Relaxed structures: Y2Zn2Al

The outermost plane of Y on both faces of a (100) film of Y2Zn2Al was replaced by Sc, La or Gd. The film has 15 atoms in its cell. They relaxed, at the in-plane lattice that an earlier step gave it.

A (100) film of Y2Zn2Al, about 10 Å thick (on the ordered crystal's own axes), relaxed in PBEsol:
15
Lattice="6.9202 0 0 0 4.3701 0 0 0 22.3338" pbc="T T F"
Y 5.039 0 6.701
Zn 2.427 2.185 6.769
Al 0.019 2.185 7.903
Zn 4.318 2.185 8.491
Y 2.206 0 8.808
Y 5.658 0 10.007
Zn 0.925 2.185 10.307
Al 3.46 2.185 11.167
Zn 5.995 2.185 12.027
Y 1.262 0 12.327
Y 4.714 0 13.526
Zn 2.602 2.185 13.843
Al 6.901 2.185 14.431
Y 1.882 0 15.633
Zn 4.493 2.185 15.564

A (100) film of Y2Zn2Al, about 10 Å thick (on the ordered crystal's own axes), relaxed in r2SCAN:
15
Lattice="6.9202 0 0 0 4.3701 0 0 0 22.3338" pbc="T T F"
Y 5.056 0 6.585
Zn 2.425 2.185 6.665
Al 0.022 2.185 7.847
Zn 4.326 2.185 8.409
Y 2.195 0 8.743
Y 5.632 0 9.983
Zn 0.908 2.185 10.29
Al 3.46 2.185 11.167
Zn 6.012 2.185 12.044
Y 1.288 0 12.35
Y 4.725 0 13.591
Zn 2.594 2.185 13.925
Al 6.898 2.185 14.487
Y 1.864 0 15.748
Zn 4.495 2.185 15.669

A (100) film of Y2Zn2Al, about 10 Å thick (on the ordered crystal's own axes), with Sc for the outermost Y, relaxed in PBEsol:
15
Lattice="6.9202 0 0 0 4.3701 0 0 0 21.9326" pbc="T T F"
Zn 2.454 2.185 6.606
Sc 5.029 0 6.722
Al 0.004 2.185 7.684
Zn 4.335 2.185 8.282
Y 2.221 0 8.619
Y 5.664 0 9.816
Zn 0.923 2.185 10.097
Al 3.46 2.185 10.966
Zn 5.997 2.185 11.836
Y 1.256 0 12.117
Y 4.699 0 13.314
Zn 2.585 2.185 13.651
Al 6.916 2.185 14.249
Sc 1.891 0 15.211
Zn 4.467 2.185 15.327

A (100) film of Y2Zn2Al, about 10 Å thick (on the ordered crystal's own axes), with Sc for the outermost Y, relaxed in r2SCAN:
15
Lattice="6.9202 0 0 0 4.3701 0 0 0 21.9326" pbc="T T F"
Zn 2.452 2.185 6.517
Sc 5.038 0 6.631
Al 0.007 2.185 7.631
Zn 4.34 2.185 8.204
Y 2.208 0 8.56
Y 5.645 0 9.792
Zn 0.91 2.185 10.081
Al 3.46 2.185 10.966
Zn 6.01 2.185 11.851
Y 1.276 0 12.141
Y 4.712 0 13.372
Zn 2.58 2.185 13.729
Al 6.913 2.185 14.301
Sc 1.882 0 15.301
Zn 4.468 2.185 15.415

A (100) film of Y2Zn2Al, about 10 Å thick (on the ordered crystal's own axes), with La for the outermost Y, relaxed in PBEsol:
15
Lattice="6.9202 0 0 0 4.3701 0 0 0 21.9326" pbc="T T F"
La 5.115 0 6.27
Zn 2.356 2.185 6.551
Al 0.015 2.185 7.756
Zn 4.299 2.185 8.254
Y 2.2 0 8.623
Y 5.649 0 9.785
Zn 0.932 2.185 10.133
Al 3.46 2.185 10.966
Zn 5.988 2.185 11.8
Y 1.272 0 12.148
Y 4.72 0 13.31
Zn 2.621 2.185 13.679
Al 6.905 2.185 14.177
Zn 4.564 2.185 15.382
La 1.805 0 15.663

A (100) film of Y2Zn2Al, about 10 Å thick (on the ordered crystal's own axes), with La for the outermost Y, relaxed in r2SCAN:
15
Lattice="6.9202 0 0 0 4.3701 0 0 0 21.9326" pbc="T T F"
La 5.169 0 6.137
Zn 2.342 2.185 6.446
Al 0.019 2.185 7.703
Zn 4.31 2.185 8.157
Y 2.197 0 8.567
Y 5.629 0 9.763
Zn 0.915 2.185 10.113
Al 3.46 2.185 10.966
Zn 6.005 2.185 11.819
Y 1.291 0 12.17
Y 4.723 0 13.365
Zn 2.61 2.185 13.775
Al 6.901 2.185 14.229
Zn 4.578 2.185 15.487
La 1.752 0 15.796

A (100) film of Y2Zn2Al, about 10 Å thick (on the ordered crystal's own axes), with Gd for the outermost Y, spin-polarized, relaxed in PBEsol:
15
Lattice="6.9202 0 0 0 4.3701 0 0 0 21.9326" pbc="T T F"
Gd 5.037 0 6.436
Zn 2.396 2.185 6.572
Al 0.009 2.185 7.727
Zn 4.306 2.185 8.287
Y 2.203 0 8.615
Y 5.649 0 9.793
Zn 0.926 2.185 10.119
Al 3.46 2.185 10.966
Zn 5.994 2.185 11.814
Y 1.272 0 12.14
Y 4.717 0 13.318
Zn 2.615 2.185 13.646
Al 6.911 2.185 14.206
Zn 4.524 2.185 15.361
Gd 1.883 0 15.496

A (100) film of Y2Zn2Al, about 10 Å thick (on the ordered crystal's own axes), with Gd for the outermost Y, spin-polarized, relaxed in r2SCAN:
15
Lattice="6.9202 0 0 0 4.3701 0 0 0 21.9326" pbc="T T F"
Gd 5.067 0 6.34
Zn 2.405 2.185 6.488
Al 0.003 2.185 7.678
Zn 4.302 2.185 8.219
Y 2.18 0 8.552
Y 5.621 0 9.765
Zn 0.912 2.185 10.108
Al 3.46 2.185 10.966
Zn 6.008 2.185 11.825
Y 1.299 0 12.168
Y 4.74 0 13.381
Zn 2.618 2.185 13.713
Al 6.917 2.185 14.254
Zn 4.515 2.185 15.445
Gd 1.853 0 15.593
